Relaxed structures: Ba4Au3

In Ba4Au3, one Ba atom in 20 (5-fold site) was replaced by La or Hf. All runs used one cell of 35 atoms, in which the atoms and the lattice relaxed.

Ba4Au3 (P-1), relaxed in r2SCAN:
{"group": "P-1", "cell": {"a": 4.779, "b": 8.173, "c": 8.931, "alpha": 63.01, "beta": 74.49, "gamma": 89.99}, "sites": [["Au", "1a", 0, 0, 0], ["Au", "2i", 0.2526, 0.2541, 0.4938], ["Ba", "2i", 0.1311, 0.8022, 0.7381], ["Ba", "2i", 0.3732, 0.7119, 0.2539]]}

Ba4Au3 (P-1), relaxed in PBEsol:
{"group": "P-1", "cell": {"a": 4.72, "b": 8.029, "c": 8.677, "alpha": 62.73, "beta": 74.26, "gamma": 90.0}, "sites": [["Au", "1a", 0, 0, 0], ["Au", "2i", 0.2499, 0.2519, 0.4986], ["Ba", "2i", 0.1319, 0.8001, 0.7375], ["Ba", "2i", 0.3743, 0.7111, 0.2522]]}

La substituting for Ba (5-fold site) in Ba4Au3 (P-1), 1 in 20, relaxed in r2SCAN:
35
Lattice="4.667 7.1426 7.1802 8.5587 -7.1458 0.0176 3.8976 9.5378 -7.1832" pbc="T T T"
Ba 10.126 4.759 -6.885
Au 7.205 4.758 -5.351
Ba 4.426 9.513 -3.937
Ba 4.342 4.694 -3.814
Ba 8.13 2.328 -3.335
Ba 8.128 7.137 -3.282
Ba 8.153 11.942 -3.292
Au 13.74 4.778 -1.853
Au 5.174 7.143 -1.816
Au 5.332 2.284 -1.651
Ba 10.822 4.683 -0.282
Ba 10.876 9.537 -0.268
Ba 10.788 0.016 -0.217
Ba 2.32 2.404 -0.207
Ba 10.93 14.341 -0.229
Au 8.351 -2.259 -0.011
Au 8.315 2.256 0.001
Au 8.612 7.145 0.044
Au 8.615 11.934 0.043
La 6.214 -0.016 0.191
Ba 14.809 7.128 0.223
Ba 6.276 9.543 0.209
Ba 6.242 4.818 0.29
Au 11.859 7.116 1.747
Au 3.573 0.011 1.777
Au 11.93 2.391 1.813
Au 3.34 4.795 1.834
Ba 8.961 -2.333 3.269
Ba 9.005 2.411 3.291
Ba 9.021 7.15 3.379
Ba 12.81 4.79 3.85
Ba 4.234 7.176 3.875
Au 9.882 0.015 5.366
Au 9.999 4.842 5.485
Au 13.221 0.002 7.172

La substituting for Ba (5-fold site) in Ba4Au3 (P-1), 1 in 20, relaxed in PBEsol:
35
Lattice="4.3979 7.0823 6.9369 8.2601 -7.0857 -0.1092 3.8746 9.4658 -7.0795" pbc="T T T"
Ba 9.795 4.829 -6.75
Au 6.775 4.744 -5.442
Ba 4.316 9.412 -3.976
Ba 4.148 4.609 -3.651
Ba 7.835 2.308 -3.517
Ba 7.85 7.002 -3.308
Ba 7.941 11.911 -3.299
Au 13.286 4.706 -2.068
Au 4.994 7.103 -1.843
Au 5.243 2.281 -1.589
Ba 10.607 9.461 -0.624
Ba 10.438 4.533 -0.545
Ba 10.387 0.043 -0.403
Au 16.271 9.478 -0.37
Au 7.956 2.248 -0.196
Ba 2.195 2.335 -0.203
Au 8.08 -2.258 -0.121
Au 8.507 7.081 -0.032
Au 8.511 11.842 0.021
Ba 14.263 6.923 0.063
Ba 6.177 9.467 0.061
La 6.011 -0.052 0.175
Ba 6.069 4.857 0.235
Au 11.225 7.032 1.393
Au 11.563 2.385 1.538
Au 3.186 4.758 1.685
Au 3.448 0.016 1.772
Ba 8.654 -2.257 3.106
Ba 8.725 2.363 3.081
Ba 8.629 7.128 3.245
Ba 12.275 4.788 3.527
Ba 4.14 7.133 3.602
Au 9.739 0.018 5.212
Au 9.576 4.808 5.225
Ba 6.64 4.906 6.65

Hf substituting for Ba (5-fold site) in Ba4Au3 (P-1), 1 in 20, relaxed in r2SCAN:
35
Lattice="4.6257 7.1024 7.1771 8.475 -7.0922 0.0089 3.8748 9.4762 -7.18" pbc="T T T"
Ba 10.031 4.751 -6.875
Au 7.135 4.716 -5.327
Ba 4.459 9.441 -3.982
Ba 4.298 4.607 -3.785
Ba 8.085 2.258 -3.319
Ba 8.094 7.088 -3.27
Au 13.582 4.792 -1.945
Au 5.107 7.09 -1.84
Au 5.366 2.14 -1.548
Ba 10.709 4.631 -0.307
Ba 10.803 9.474 -0.259
Ba 10.63 0.026 -0.21
Ba 2.376 2.323 -0.151
Au 7.999 -1.999 -0.009
Hf 6.085 -0.003 0.03
Au 7.977 2.033 0.033
Au 8.547 7.101 0.066
Au 8.611 11.882 0.074
Ba 14.676 7.066 0.185
Ba 6.221 9.51 0.154
Ba 6.172 4.795 0.284
Au 3.924 0.011 1.718
Au 11.743 7.043 1.731
Au 11.813 2.389 1.804
Au 3.285 4.769 1.846
Ba 8.791 -2.223 3.197
Ba 8.88 2.417 3.26
Ba 8.937 7.104 3.417
Ba 4.257 2.401 3.898
Ba 12.715 4.769 3.856
Ba 4.218 7.141 3.859
Au 9.798 0.046 5.344
Au 10.007 4.963 5.588
Ba 7.048 4.847 6.989
Au 13.08 0.021 7.133

Hf substituting for Ba (5-fold site) in Ba4Au3 (P-1), 1 in 20, relaxed in PBEsol:
35
Lattice="4.3543 7.0366 6.9593 8.1947 -7.0363 -0.1214 3.8391 9.3802 -7.0777" pbc="T T T"
Ba 9.71 4.81 -6.718
Au 6.728 4.691 -5.396
Ba 4.364 9.318 -4.017
Ba 4.098 4.525 -3.638
Ba 7.757 2.215 -3.459
Ba 7.829 6.956 -3.305
Au 13.127 4.696 -2.145
Au 4.965 7.028 -1.861
Au 5.168 2.115 -1.541
Ba 10.318 4.461 -0.558
Ba 10.518 9.387 -0.572
Ba 10.302 0.039 -0.393
Au 7.834 -2.033 -0.108
Au 7.741 2.02 -0.106
Ba 2.193 2.283 -0.149
Hf 5.922 -0.06 -0.046
Au 8.403 7.008 -0.029
Ba 6.1 9.415 0.032
Ba 14.122 6.844 0.053
Au 8.458 11.77 0.066
Ba 5.995 4.762 0.218
Au 11.106 6.941 1.405
Au 11.453 2.374 1.56
Au 3.814 0.028 1.682
Au 3.134 4.725 1.712
Ba 8.505 -2.134 3.063
Ba 8.609 2.35 3.095
Ba 8.512 7.045 3.256
Ba 12.182 4.761 3.558
Ba 4.116 7.079 3.617
Ba 4.054 2.444 3.802
Au 9.663 0.05 5.23
Au 9.546 4.877 5.306
Au 12.278 0.025 6.706
Ba 6.65 4.932 6.718
